Tetragonal AlGaSnBi2 from first principles

This crystal was modelled from Ga2SnBi2 (I4/mmm) by making a 2 + 2 superlattice of Ga and Al (001) planes (on the ordered crystal's own axes).

VASP relaxed the cell in PBEsol, with PBE PAW potentials (Al, Ga_d, Sn_d, Bi_d), a 450 eV cutoff, Gaussian smearing of 0.1 eV. A copy was also relaxed with the machine-learned potential PET-OMAD-S and r2SCAN (VASP).

Computing times, on virtual CPUs of a shared Intel Xeon server
Method | k-points | One run
PBEsol (VASP) | 8×8×1 | 2.8 min on 6 CPUs
r2SCAN (VASP) | 8×8×1 | 2.6 min on 16 CPUs
MS-PBEl (VASP) | 8×8×1 | 5.3 min on 8 CPUs
PET-OMAD-S | n/a | under 1 s on 1 CPU
One run is the wall time to compute the 20-atom cell from scratch, at fixed geometry with those k-points, plus any analysis of its bands, orbitals and charges, which differs between methods.

Optical values are for the mean permittivity over polarisations, from direct transitions, broadened by 0.1 eV or more, and lack excitons, local fields and phonons. They have a k-mesh of their own (12×12×2), which can leave them a few per cent off. Free electrons have Gaussian fillings of 0.2 eV here, and an assumed damping of 0.1 eV. In tests on known metals, the reflectance of orange or red light was typically 5 points off, but up to 30 in coloured ones such as copper and gold. In tests on known crystals, the index and extinction at 193 nm were typically 0.1 off, and at times 0.6.

Property | Method and value
Formation energy (eV/atom) | PBEsol gives 0.127, PET-OMAD-S gives 0.129, r2SCAN gives 0.235
Volume per atom (Å³) | PBEsol gives 25.64, PET-OMAD-S gives 25.80, r2SCAN gives 27.21
Reflectance at 589 nm (%) | PBEsol gives 82.0, r2SCAN gives 71.2
Refractive index at 589 nm | PBEsol gives 1.85, r2SCAN gives 2.62
Extinction coefficient at 193 nm | PBEsol gives 2.02, r2SCAN gives 2.07
Bulk modulus (GPa) | PET-OMAD-S gives 52

It has no band gap in PBEsol.

At 0 K, PET-OMAD-S finds it unstable, with imaginary vibration in a supercell of 80 atoms (down to 33i cm⁻¹). In PBEsol it is unstable against its elements.

The crystal is tetragonal (P4/mmm). Its primitive cell in POSCAR format:
AlGaSnBi2
1.0
3.8845 0 0
0 3.8845 0
0 0 33.9771
Al Ga Sn Bi
4 4 4 8
Direct
0 0.5 0.1261
0.5 0 0.3739
0.5 0 0.1261
0 0.5 0.3739
0 0.5 0.6238
0.5 0 0.8762
0.5 0 0.6238
0 0.5 0.8762
0 0 0.0007
0 0 0.4993
0.5 0.5 0.25
0.5 0.5 0.75
0 0 0.1954
0 0 0.6975
0.5 0.5 0.4431
0.5 0.5 0.9492
0.5 0.5 0.0569
0.5 0.5 0.5508
0 0 0.3046
0 0 0.8025